Relaxed structures: La3FeO6

In La3FeO6, one O atom in 18 (next to 1 Fe and 3 La) was replaced by N, P or Cl. All runs used one cell of 30 atoms, in which the atoms and the lattice relaxed.

La3FeO6 (R3), spin-polarized, relaxed in PBEsol:
{"group": "R3", "cell": {"a": 5.927, "c": 14.558}, "sites": [["Fe", "3a", 0, 0, 0.2201], ["La", "3a", 0, 0, 0.4924], ["La", "3a", 0, 0, 0.7269], ["La", "3a", 0, 0, 0.9939], ["O", "9b", 0.0056, 0.3957, 0.95], ["O", "9b", 0.0746, 0.6872, 0.7902]]}

P substituting for O (next to 1 Fe and 3 La) in La3FeO6 (R3), 1 in 18, spin-polarized, relaxed in PBEsol:
30
Lattice="3.0182 5.0579 0.6278 6.0383 0.0021 0.5927 -1.5677 -0.9999 -15.6542" pbc="T T T"
La 4.658 -0.631 -15.009
La 1.596 0.991 -14.929
O 2.604 -0.619 -13.589
O -0.289 0.43 -13.621
O 1.891 2.654 -13.244
La 4.337 2.447 -12.732
La 1.141 0.571 -11.419
Fe 7.334 3.931 -11.171
O 3.582 0.562 -11.12
O 2.991 3.518 -10.875
O 5.941 2.667 -10.732
O 0.114 0.701 -9.311
La 4.231 1.912 -9.245
P 3.127 -0.23 -7.473
La 0.049 -0.185 -7.233
O 3.553 2.714 -7.197
Fe 3 1.453 -6.021
O 1.648 0.42 -5.065
O 4.685 1.133 -4.96
O 2.254 3.031 -4.912
La 5.848 3.183 -4.301
La 2.774 4.798 -3.031
La 2.638 1.404 -2.93
O 4.153 3.044 -2.701
O 6.574 4.318 -2.4
O 6.445 1.543 -1.682
O 2.496 0.223 -0.706
Fe 6.309 3.531 -0.683
O 8.122 3.724 -0.125
O 5.448 2.57 0.686
